Crystal record: Ru3Ag2Cu2 (I4mm)

Ru3Ag2Cu2 was built from Co3Ag2Cu2 (Fmm2; itself made from Cu by substitution) by replacing Co by Ir, then replacing Ir by Ru.

How was it computed?
VASP relaxed the cell in r2SCAN, with PBE PAW potentials (Cu, Ru_pv, Ag), a 500 eV cutoff, Gaussian smearing of 0.1 eV. A copy was also relaxed with PBEsol (VASP) and the machine-learned potential SevenNet-0.

Computing times, on virtual CPUs of a shared Intel Xeon server
Method | k-points | One run
r2SCAN (VASP) | 13×13×13 | 2.5 min on 16 CPUs
PBEsol (VASP) | 13×13×13 | 93 s on 6 CPUs
TPSS (VASP) | 13×13×13 | 7.3 min on 8 CPUs
SevenNet-0 | n/a | under 1 s on 1 CPU
One run is the wall time to compute the 7-atom cell from scratch, at fixed geometry with those k-points, plus any analysis of its bands, orbitals and charges, which differs between methods.

The density of states is a broadened average over interpolated bands, and can be 20% or more from the value at the Fermi level itself.

Where are the atoms?
The crystal is tetragonal (I4mm). Its primitive cell in extended XYZ format, in Å:
7
Lattice="1.9155 1.9155 0 -1.9155 1.9155 0 1.9155 0 13.4781" pbc="T T T"
Ru 1.915 1.916 3.965
Ru 0 1.916 9.845
Ru 1.916 1.916 11.536
Cu 0 1.916 13.371
Cu 0 1.916 5.717
Ag 0 1.916 1.822
Ag 1.916 1.916 7.657

What does the calculation predict?
Method | Formation energy (eV/atom) | Volume per atom (Å³) | Bulk modulus (GPa) | Density of states at E_F (states/eV per atom)
r2SCAN | 0.320 | 14.13 | n/a | 0.94
PBEsol | 0.310 | 13.81 | n/a | 0.96
SevenNet-0 | 0.312 | 14.44 | 156 | n/a

It has no band gap in r2SCAN, and the states at the Fermi level are mainly Ru d.

What is known of its stability?
At 0 K, SevenNet-0 finds no imaginary vibration at the zone centre. In r2SCAN it is unstable against its elements.